Relaxed structures: KNaCdSnS4

The Cd and Sn atoms of KNaCdSnS4 were arranged in different patterns on the sites that they share. All patterns used one cell of 24 atoms with 6 of these sites, and the atoms and the lattice relaxed.

KNaCdSnS4 (I-4), I-4 order with 100% unlike pairs, relaxed in PBEsol (VASP):
{"group": "I-4", "cell": {"a": 6.977, "c": 8.624}, "sites": [["Cd", "2d", 0, 0.5, 0.75], ["K", "2a", 0, 0, 0], ["Na", "2c", 0, 0.5, 0.25], ["S", "8g", 0.1921, 0.782, 0.6485], ["Sn", "2b", 0, 0, 0.5]]}

KNaCdSnS4 (I-4), I-4 order with 33% unlike pairs, unstable to distortion according to a learned potential, relaxed in PBEsol (VASP):
{"group": "I-4", "cell": {"a": 7.003, "c": 25.924}, "sites": [["Cd", "2a", 0, 0, 0], ["Cd", "4f", 0, 0.5, 0.0725], ["K", "2b", 0, 0, 0.5], ["K", "4e", 0, 0, 0.1487], ["Na", "2c", 0, 0.5, 0.25], ["Na", "4f", 0, 0.5, 0.5753], ["S", "8g", 0.1872, 0.7641, 0.7148], ["S", "8g", 0.1946, 0.7707, 0.3753], ["S", "8g", 0.1997, 0.7724, 0.0527], ["Sn", "2d", 0, 0.5, 0.75], ["Sn", "4e", 0, 0, 0.3378]]}
